Relaxed structures: BaIrNiCu

Films of BaIrNiCu with (11-20) faces were cut to different thicknesses. Each has the bulk's composition, and bare surfaces. The in-plane lattice was held at the bulk's, and all atoms relaxed.

BaIrNiCu (R3m), relaxed in PBEsol:
{"group": "R3m", "cell": {"a": 4.212, "c": 15.961}, "sites": [["Ba", "3a", 0, 0, 0.9994], ["Cu", "3a", 0, 0, 0.1854], ["Ir", "3a", 0, 0, 0.4937], ["Ni", "3a", 0, 0, 0.8164]]}

The (11-20) surface of BaIrNiCu (R3m), 4.2 Å film, spin-polarized, relaxed in PBEsol:
8
Lattice="7.2084 -0.0001 0 -2.2863 5.3846 0 0 0 15.106" pbc="T T F"
Cu 4.722 0.717 6.346
Ba 2.401 2.703 6.548
Ni 0.152 4.689 6.616
Ir -1.095 2.714 6.691
Ir 3.652 0.022 8.415
Ni 4.899 1.997 8.49
Ba 7.148 0.011 8.558
Cu -0.025 3.41 8.76

The (11-20) surface of BaIrNiCu (R3m), 6.3 Å film, relaxed in PBEsol:
12
Lattice="7.2084 -0.0001 0 -2.2863 5.3846 0 0 0 17.2119" pbc="T T F"
Ba 2.392 2.704 6.317
Cu 4.643 0.733 6.483
Ni 0.25 4.69 6.63
Ir 6.008 2.788 6.655
Ir 3.617 0.031 8.606
Ni 4.938 2.013 8.606
Cu 0.115 3.266 8.606
Ba 4.91 5.333 8.606
Ir 6.008 2.788 10.557
Ni 0.25 4.69 10.582
Cu 4.643 0.733 10.729
Ba 2.392 2.704 10.894

The (11-20) surface of BaIrNiCu (R3m), 8.4 Å film, relaxed in PBEsol:
16
Lattice="7.2084 -0.0001 0 -2.2863 5.3846 0 0 0 19.3179" pbc="T T F"
Ba 2.375 2.697 6.387
Cu 4.645 0.712 6.459
Ni 0.226 4.686 6.618
Ir -1.143 2.728 6.661
Ba 4.902 5.366 8.432
Ir 3.567 0.092 8.572
Ni 4.999 1.995 8.63
Cu -0.001 3.372 8.674
Cu 4.746 0.68 10.644
Ir -1.18 2.784 10.746
Ni 0.251 4.688 10.688
Ba 2.441 2.673 10.885
Ir 3.604 0.036 12.657
Ni 4.973 1.994 12.7
Ba 7.122 0.004 12.931
Cu -0.102 3.404 12.859
